Tetragonal ScBiAl2O6 from first principles

This crystal was built from LaYAl2O6 (P4/mmm; itself made from LaAlO3 by substitution) by replacing Y by Bi, then replacing La by Sc.

How was it computed?
VASP relaxed the cell in LDA, with PBE PAW potentials (O, Al, Sc_sv, Bi_d), a 520 eV cutoff, Gaussian smearing of 0.1 eV. That geometry also served for the hybrid HSE06 (our DFT code). A copy was also relaxed with the machine-learned potential MACE-MPA-0.

Computing times, on virtual CPUs of a shared Intel Xeon (Granite Rapids) server
Method | k-points | One run
LDA (VASP) | 9×9×5 | not given
HSE06 (our DFT code) | 5×5×3 | 2.3 min on 1 CPU
MACE-MPA-0 | n/a | under 1 s on 1 CPU
One run is the wall time to compute the 10-atom cell from scratch, at fixed geometry with those k-points, plus any analysis of its bands, orbitals and charges, which differs between methods.

A machine-learned potential finds that this structure, once disturbed, distorts and gains at least 206 meV per atom. The HSE06 k-mesh misses a band edge, which was reached by a step of 0.14 eV along the LDA bands. Spin-orbit coupling is left out of the properties listed below, though the crystal holds Bi.

Where are the atoms?
Tetragonal, P4/mmm (No. 123), with a = 3.653 Å, c = 7.319 Å
O 4i (0, 1/2, 0.262), 1a (0, 0, 0), 1b (0, 0, 1/2)
Al 2g (0, 0, 0.257)
Bi 1c (1/2, 1/2, 0)
Sc 1d (1/2, 1/2, 1/2)

Al has 6 O at 1.78 to 1.88 Å.

What does the calculation predict?
Band gap (eV): LDA gives 1.97, HSE06 gives 3.44
Formation energy (eV/atom): LDA gives −2.875, MACE-MPA-0 gives −2.572
Volume per atom (Å³): LDA gives 9.77, MACE-MPA-0 gives 10.37
Bulk modulus (GPa): MACE-MPA-0 gives 194
Harmonic-mean electron mass (m_e): LDA gives 0.556
Shear modulus (GPa): MACE-MPA-0 gives 104
Highest TO phonon at Γ (cm⁻¹): MACE-MPA-0 gives 848

In LDA the gap is indirect; the valence edge is mainly O p; the conduction edge is mainly Sc d.

What is known of its stability?
At 0 K, LDA in our DFT code finds it unstable, with imaginary vibration at the zone centre (down to 258i cm⁻¹).